Relaxed structures: Pd7Ga3

Films of Pd7Ga3 with (010) faces were cut to different thicknesses. Each has the bulk's composition, and bare surfaces. The in-plane lattice was held at the bulk's, and all atoms relaxed.

Pd7Ga3 (C2/m), relaxed in PBE:
{"group": "C2/m", "cell": {"a": 13.763, "b": 4.109, "c": 5.528, "beta": 105.12}, "sites": [["Ga", "2a", 0, 0, 0], ["Ga", "4i", 0.1911, 0, 0.6626], ["Pd", "2c", 0, 0, 0.5], ["Pd", "4i", 0.0822, 0.5, 0.8559], ["Pd", "4i", 0.1256, 0.5, 0.3854], ["Pd", "4i", 0.2061, 0, 0.1382]]}

The (010) surface of Pd7Ga3 (C2/m), 4.1 Å film, relaxed in PBE:
20
Lattice="13.4277 0.0089 0 -0.8017 5.4696 0 0 0 15.0572" pbc="T T F"
Pd 11.287 1.471 6.096
Pd 1.339 4.008 6.096
Pd 1.894 1.321 6.345
Pd 10.732 4.158 6.345
Pd 8.518 2.418 6.453
Pd 4.108 3.061 6.453
Ga 9.31 0.023 6.688
Ga 3.316 5.455 6.688
Ga 0 0 7.333
Pd 6.714 0.004 7.256
Ga 6.313 2.739 7.724
Pd -0.401 2.735 7.801
Ga 10.431 2.725 8.369
Ga 2.195 2.753 8.369
Pd 11.223 0.33 8.605
Pd 1.403 5.148 8.605
Pd 4.419 1.419 8.712
Pd 8.207 4.06 8.712
Pd 8.454 1.278 8.961
Pd 4.172 4.201 8.961

The (010) surface of Pd7Ga3 (C2/m), 6.2 Å film, relaxed in PBE:
30
Lattice="13.4277 0.0089 0 -0.8017 5.4696 0 0 0 17.1144" pbc="T T F"
Ga 9.296 0.278 6.487
Pd 11.484 1.508 6.546
Pd 3.653 2.322 6.529
Pd 8.973 3.156 6.529
Pd 1.143 3.97 6.546
Ga 3.33 5.201 6.487
Pd 6.714 0.004 6.55
Pd 0.912 1.155 6.554
Pd 11.714 4.323 6.554
Ga 6.313 2.739 6.678
Ga 0 0 8.557
Pd 2.707 0.316 8.557
Pd 5.308 1.339 8.557
Pd 8.127 1.432 8.557
Pd -0.401 2.735 8.557
Ga 10.481 2.691 8.557
Ga 2.145 2.788 8.557
Pd 4.499 4.047 8.557
Pd 7.318 4.14 8.557
Pd 9.919 5.163 8.557
Ga 6.313 2.739 10.437
Pd 6.714 0.004 10.564
Ga 9.296 0.278 10.627
Pd 0.912 1.155 10.561
Pd 11.484 1.508 10.569
Pd 3.653 2.322 10.586
Pd 8.973 3.156 10.586
Pd 1.143 3.97 10.569
Pd 11.714 4.323 10.561
Ga 3.33 5.201 10.627

The (010) surface of Pd7Ga3 (C2/m), 8.2 Å film, relaxed in PBE:
40
Lattice="13.4277 0.0089 0 -0.8017 5.4696 0 0 0 19.1716" pbc="T T F"
Ga 9.298 0.208 6.497
Pd 11.498 1.461 6.54
Pd 3.669 2.387 6.5
Pd 8.957 3.091 6.5
Pd 1.128 4.017 6.54
Ga 3.328 5.27 6.497
Pd 6.714 0.004 6.555
Pd 0.931 1.191 6.586
Ga 6.313 2.739 6.608
Pd 11.695 4.287 6.586
Ga 10.473 2.605 8.523
Pd -0.401 2.735 8.539
Ga 2.153 2.873 8.523
Ga 0 0 8.584
Pd 2.735 0.379 8.574
Pd 8.195 1.336 8.576
Pd 5.374 1.462 8.578
Pd 7.252 4.017 8.578
Pd 4.431 4.142 8.576
Pd 9.891 5.1 8.574
Pd 6.714 0.004 10.632
Ga 9.268 0.143 10.648
Pd 0.939 1.277 10.594
Pd 11.546 1.412 10.596
Pd 3.578 2.361 10.597
Ga 6.313 2.739 10.587
Pd 9.048 3.118 10.597
Pd 1.08 4.067 10.596
Pd 11.687 4.201 10.594
Ga 3.358 5.336 10.648
Ga 0 0 12.563
Pd 8.243 1.287 12.632
Pd 5.382 1.548 12.585
Pd -0.401 2.735 12.617
Pd 7.244 3.931 12.585
Pd 4.383 4.192 12.632
Pd 2.644 0.352 12.672
Ga 10.443 2.54 12.675
Ga 2.183 2.939 12.675
Pd 9.982 5.127 12.672
